Relaxed structures: PtNi3Si4

A uniaxial stress strained PtNi3Si4 along [001]. Positive strain is tensile. Indices refer to the conventional cell of the ordered crystal (P21). The atoms and the rest of the lattice relaxed, so that the only stress is the imposed one.

PtNi3Si4 (P21), relaxed in PBE (VASP):
{"group": "P2_1", "cell": {"a": 5.327, "b": 5.766, "c": 6.802, "beta": 90.22}, "sites": [["Ni", "2a", 0.2378, 0.1874, 0.3831], ["Ni", "2a", 0.2515, 0.8089, 0.1296], ["Ni", "2a", 0.2554, 0.8084, 0.6211], ["Pt", "2a", 0.2482, 0.1897, 0.8705], ["Si", "2a", 0.0677, 0.5913, 0.8681], ["Si", "2a", 0.0789, 0.5724, 0.3805], ["Si", "2a", 0.4212, 0.4124, 0.1393], ["Si", "2a", 0.4396, 0.4295, 0.6158]]}

PtNi3Si4 (P21), +1.5% uniaxial strain along [001], relaxed in PBE (VASP):
{"group": "P2_1", "cell": {"a": 5.298, "b": 5.731, "c": 6.904, "beta": 90.24}, "sites": [["Ni", "2a", 0.2377, 0.1871, 0.3824], ["Ni", "2a", 0.2515, 0.8088, 0.1297], ["Ni", "2a", 0.2558, 0.8087, 0.6212], ["Pt", "2a", 0.248, 0.1899, 0.8712], ["Si", "2a", 0.0681, 0.594, 0.868], ["Si", "2a", 0.0788, 0.575, 0.3806], ["Si", "2a", 0.4206, 0.41, 0.1394], ["Si", "2a", 0.4391, 0.4265, 0.6157]]}

PtNi3Si4 (P21), +3% uniaxial strain along [001], relaxed in PBE (VASP):
{"group": "P2_1", "cell": {"a": 5.268, "b": 5.697, "c": 7.006, "beta": 90.25}, "sites": [["Ni", "2a", 0.2375, 0.187, 0.3817], ["Ni", "2a", 0.2515, 0.8088, 0.1299], ["Ni", "2a", 0.2563, 0.8087, 0.6212], ["Pt", "2a", 0.2479, 0.1902, 0.872], ["Si", "2a", 0.0685, 0.5969, 0.8681], ["Si", "2a", 0.0787, 0.5776, 0.3806], ["Si", "2a", 0.4201, 0.4075, 0.1395], ["Si", "2a", 0.4386, 0.4234, 0.6158]]}

PtNi3Si4 (P21), +4.5% uniaxial strain along [001], relaxed in PBE (VASP):
{"group": "P2_1", "cell": {"a": 5.229, "b": 5.665, "c": 7.108, "beta": 90.26}, "sites": [["Ni", "2a", 0.2374, 0.1872, 0.381], ["Ni", "2a", 0.2518, 0.8089, 0.1301], ["Ni", "2a", 0.257, 0.8086, 0.6213], ["Pt", "2a", 0.2476, 0.1904, 0.8727], ["Si", "2a", 0.0693, 0.5997, 0.8681], ["Si", "2a", 0.0786, 0.5805, 0.3806], ["Si", "2a", 0.4196, 0.4047, 0.1394], ["Si", "2a", 0.4382, 0.42, 0.616]]}

PtNi3Si4 (P21), +4.5% uniaxial strain along [001], other dimensions held, relaxed in PBE (VASP):
{"group": "P2_1", "cell": {"a": 5.327, "b": 5.766, "c": 7.108, "beta": 90.23}, "sites": [["Ni", "2a", 0.2398, 0.1894, 0.381], ["Ni", "2a", 0.2496, 0.8068, 0.1298], ["Ni", "2a", 0.2548, 0.8068, 0.6216], ["Pt", "2a", 0.2497, 0.1921, 0.8722], ["Si", "2a", 0.0658, 0.596, 0.8684], ["Si", "2a", 0.0762, 0.5777, 0.3803], ["Si", "2a", 0.4217, 0.4083, 0.139], ["Si", "2a", 0.4399, 0.4228, 0.6159]]}
